Crystal record: CoAu2CuInGe (Imm2)

This crystal was derived from CoAu2CuSn2 (Immm; itself made from CuAuSn by substitution) by replacing Sn by Ge, then making a 1 + 1 superlattice of Ge and In (001) planes ({001} on the underlying tetragonal axes).

PBEsol: plane-wave DFT (VASP), gave the structure
SevenNet-0: machine-learned potential, relaxed for itself

Computing times, on virtual CPUs of a shared Intel Xeon server
Method | k-points | One run
PBEsol (VASP) | 10×10×10 | not given
MS-PBEl (VASP) | 10×10×10 | not given
r2SCAN (GPAW) | 10×10×10 | 8.7 min on 8 CPUs
SevenNet-0 | n/a | under 1 s on 1 CPU
One run is the wall time to compute the 6-atom cell from scratch, at fixed geometry with those k-points, plus any analysis of its bands, orbitals and charges, which differs between methods.

A machine-learned potential finds that this structure, once disturbed, distorts and gains at least 22 meV per atom. The properties listed below are for a state with no moment on Co. The density of states is a broadened average over interpolated bands, and can be 20% or more from the value at the Fermi level itself.

data_CoAu2CuInGe
_symmetry_space_group_name_H-M 'Imm2'
_symmetry_Int_Tables_number 44
_cell_length_a 3.579
_cell_length_b 4.211
_cell_length_c 12.762
_cell_angle_alpha 90
_cell_angle_beta 90
_cell_angle_gamma 90
loop_
_atom_site_label
_atom_site_fract_x
_atom_site_fract_y
_atom_site_fract_z
Co1 0.5 0 0.4843
Cu1 0.5 0 0.0034
In1 0 0 0.6432
Ge1 0 0 0.3576
Au1 0 0 0.8579
Au2 0 0 0.1537

Formation energy (eV/atom): PBEsol gives 0.022, SevenNet-0 gives 0.013
Volume per atom (Å³): PBEsol gives 16.03, SevenNet-0 gives 16.90
Density of states within 0.4 eV of E_F (states/eV per atom): PBEsol gives 0.63

It has no band gap in PBEsol.

At 0 K, SevenNet-0 finds a vibration that is very soft or unstable. In PBEsol it is unstable against its elements.